Trigonal CoGaAl2O6 from first principles

The starting structure is that of CrAl3O6 (R3), with Cr replaced by Co, and the Al on one of its sites replaced by Ga.

VASP relaxed the atoms and the lattice in PBE+U, with PBE PAW potentials (O, Al, Co, Ga_d), a 520 eV cutoff, Gaussian smearing of 0.05 eV, U = 3.32 eV on Co d and 6×6×6 k-points along the computed cell's own vectors. r2SCAN was run once at that geometry, with no U, from the same starting spins. The spins are collinear and spin–orbit coupling is left out, so no moment has an orbital part. An atom's moment is the part within a sphere round it, so the atoms' moments needn't add up to the cell's.

Computing times, on virtual CPUs of a shared server
Method | k-points | Work | Runs | Total CPU time
PBE+U (VASP) | 6×6×6 | 1 cell of 10 atoms, relaxed | 26 | 17 h
r2SCAN (VASP) | 6×6×6 | 1 cell of 10 atoms, fixed geometry | 1 | 7.2 min
A total includes any relaxation, mostly from another method's geometry, and further runs for band edges, spin states, other properties or references, whose cells and meshes can differ.

The PBE+U formation energy is against the pure elements, each relaxed by the same method but with no U on Co. It includes the fitted corrections of Wang et al. (2021) that the Materials Project uses: −0.687 eV for each O and −1.638 eV for each Co. In a test on known compounds, such values lay typically 0.05 eV per atom from measured enthalpies, and over 0.18 in one case of ten. It doesn't show whether the crystal is stable against other compounds.

The crystal is trigonal (R3). Its 10-atom cell in JSON:
{"lattice_angstrom": [[2.4377, 1.4074, 4.4147], [-2.4377, 1.4074, 4.4147], [0.0, -2.8148, 4.4147]], "species": ["O", "O", "O", "O", "O", "O", "Al", "Al", "Co", "Ga"], "fractional": [[0.2708, 0.9417, 0.5416], [0.9417, 0.5416, 0.2708], [0.5416, 0.2708, 0.9417], [0.0535, 0.4369, 0.7571], [0.4369, 0.7571, 0.0535], [0.7571, 0.0535, 0.4369], [0.1465, 0.1465, 0.1465], [0.6556, 0.6556, 0.6556], [0.3467, 0.3467, 0.3467], [0.8603, 0.8603, 0.8603]]}

Spin moments in μB, in the same order of atoms:
PBE+U: 0.00 0.00 0.00 0.00 0.00 0.00 0.00 0.00 0.00 0.00
r2SCAN: 0.00 0.00 0.00 0.00 0.00 0.00 0.00 0.00 0.00 0.00

Property | Method and value
Net spin moment of the 10-atom cell | PBE+U gives 0.00 μB, r2SCAN gives 0.00 μB
Formation energy | PBE+U gives −2.577 eV/atom
Volume | PBE+U gives 9.09 Å³ per atom

In PBE+U the state given has no atom with a moment of 0.1 μB or more, and a gap at the computed k-points. Its spins started with sizes of 0.6 μB on Co. The crystal was first relaxed from a start with parallel spins, and two other patterns of signs were then tried at that geometry. Both ended with much the same moments as the first. An order that wasn't tried may lie lower. The same was done from high starting moments on Co, which ended 35 meV per atom higher, with up to 3.1 μB on Co. The relaxation kept the symmetry of the atoms and their starting spins. Any distortions of under 0.02 Å were then averaged out.